Computed properties of Ba2CaMgC4O12 (Pm)

Ba2CaMgC4O12 was built from BaCaC2O6 (P21) by replacing 50% of the Ca by Sr in an ordered pattern, then replacing Sr by Mg.

We optimised the atoms and lattice with plane-wave r2SCAN in our DFT code, keeping the symmetry. We then ran the hybrid HSE06 (VASP) on the result.

Computing times, on virtual CPUs of a shared Intel Xeon server
Method | k-points | One run
r2SCAN (our DFT code) | 4×4×3 | 2.4 min on 2 CPUs
RS-DDH (VASP) | 2×3×2 | not given
HSE06 (VASP) | 3×3×2 | not given
One run is the wall time to compute the 20-atom cell from scratch, at fixed geometry with those k-points, plus any analysis of its bands, orbitals and charges, which differs between methods. One run of RS-DDH (VASP) leaves out the run for its permittivity. Semilocal runs correct the energies, forces and stresses of HSE06 (VASP) for a coarse k-mesh, and a single run's time leaves them out.

A machine-learned potential finds that this structure, once disturbed, distorts and gains at least 6 meV per atom. The formation energy's elemental references include diamond-cubic C. The HSE06 k-mesh is coarse, which can put its gap about 0.05 eV off.

Property | Method and value
Band gap (eV) | r2SCAN gives 5.27, HSE06 gives 6.56
Formation energy (eV/atom) | r2SCAN gives −2.383
Volume per atom (Å³) | r2SCAN gives 12.73
Harmonic-mean electron mass (m_e) | r2SCAN gives 1.616

In r2SCAN the gap is indirect; the valence edge is mainly O p; the conduction edge is mainly C p and O p. The hybrid RS-DDH in the program VASP disagrees on the band gap, giving 8.39 eV.

At 0 K, r2SCAN finds it unstable, with imaginary vibration at the zone centre (down to 39i cm⁻¹).

The crystal is monoclinic (Pm). Its primitive cell in extended XYZ format, in Å:
20
Lattice="6.6138 0 0.0175 0 5.1192 0 -2.4989 0 7.5111" pbc="T T T"
C 0.13 5.091 4.746
C 3.996 2.532 2.972
C 1.365 5.091 0.721
C 2.803 2.532 6.626
O 0.124 5.091 0.946
O 4.078 2.532 6.467
O -0.379 3.975 5.152
O 4.545 1.423 2.615
O -0.379 1.088 5.152
O 4.545 3.641 2.615
O 2.042 1.085 0.64
O 2.146 3.631 6.677
O 1.055 5.091 3.865
O 2.968 2.532 3.727
O 2.042 3.979 0.64
O 2.146 1.433 6.677
Mg -0.487 2.532 6.609
Ca 4.269 5.091 0.856
Ba 0.513 2.532 2.676
Ba 3.624 5.091 4.905